Relaxed structures: InGaAlP3

In InGaAlP3, one P atom in 15 (next to 2 Al and 2 In) was replaced by Se or Sn. All runs used one cell of 30 atoms, in which the atoms and the lattice relaxed.

Se substituting for P (next to 2 Al and 2 In) in InGaAlP3 (Imm2), 1 in 15, relaxed in PBE (VASP):
30
Lattice="7.9835 -3.9999 0 4.0148 8.0455 0 5.9991 2.0228 8.5635" pbc="T T T"
Ga 3.996 0.009 0.079
Ga 7.996 0.006 0.089
Ga 4.02 4.041 0.074
Ga 7.988 4.023 0.074
Ga 11.995 4.057 0.089
P 7.988 -1.991 1.445
P 3.989 2.026 1.423
P 8.005 2.019 1.436
P 4.002 6.044 1.436
P 8.019 6.038 1.423
Al 5.993 1.915 2.699
Al 6.015 6.149 2.699
Al 9.988 -1.984 2.776
Al 9.996 2.032 2.785
Al 10.003 6.048 2.776
P 5.994 -0.003 4.102
P 9.99 0.024 4.092
Se 6.004 4.032 4.097
P 10.001 4.04 4.092
P 13.997 4.067 4.102
In 7.993 0.012 5.7
In 11.998 4.052 5.7
In 8.011 8.055 5.697
In 11.848 0.025 5.824
In 8.143 4.039 5.824
P 7.992 1.997 7.305
P 11.999 2.067 7.305
P 15.997 6.033 7.31
P 8.009 6.076 7.31
P 12.003 6.055 7.281

Sn substituting for P (next to 2 Al and 2 In) in InGaAlP3 (Imm2), 1 in 15, spin-polarized, relaxed in PBE (VASP):
30
Lattice="7.9247 -4.0445 0 3.968 8.1 0 5.9463 2.0277 8.655" pbc="T T T"
Ga 3.963 0.002 0.063
Ga 7.953 -0.005 0.072
Ga 7.894 4.022 0.11
Ga 4.001 4.082 0.11
Ga 11.867 4.065 0.072
P 7.926 -2.02 1.441
P 3.938 2.005 1.402
P 7.941 1.973 1.434
P 3.954 6.132 1.434
P 7.957 6.099 1.402
Al 5.931 1.806 2.724
Al 5.964 6.299 2.724
Al 9.916 -1.956 2.811
Al 9.91 2.03 2.826
Al 9.904 6.016 2.811
Sn 5.947 4.052 4.031
P 5.942 -0.114 4.147
P 13.878 4.174 4.147
P 9.956 0.036 4.158
P 9.864 4.024 4.158
In 7.936 -0.005 5.756
In 11.883 4.065 5.756
In 7.931 8.102 5.773
In 11.856 0.012 5.945
In 7.963 4.048 5.945
P 7.926 1.97 7.387
P 11.894 2.089 7.387
P 15.813 6.048 7.403
P 7.975 6.112 7.403
P 11.894 6.08 7.355
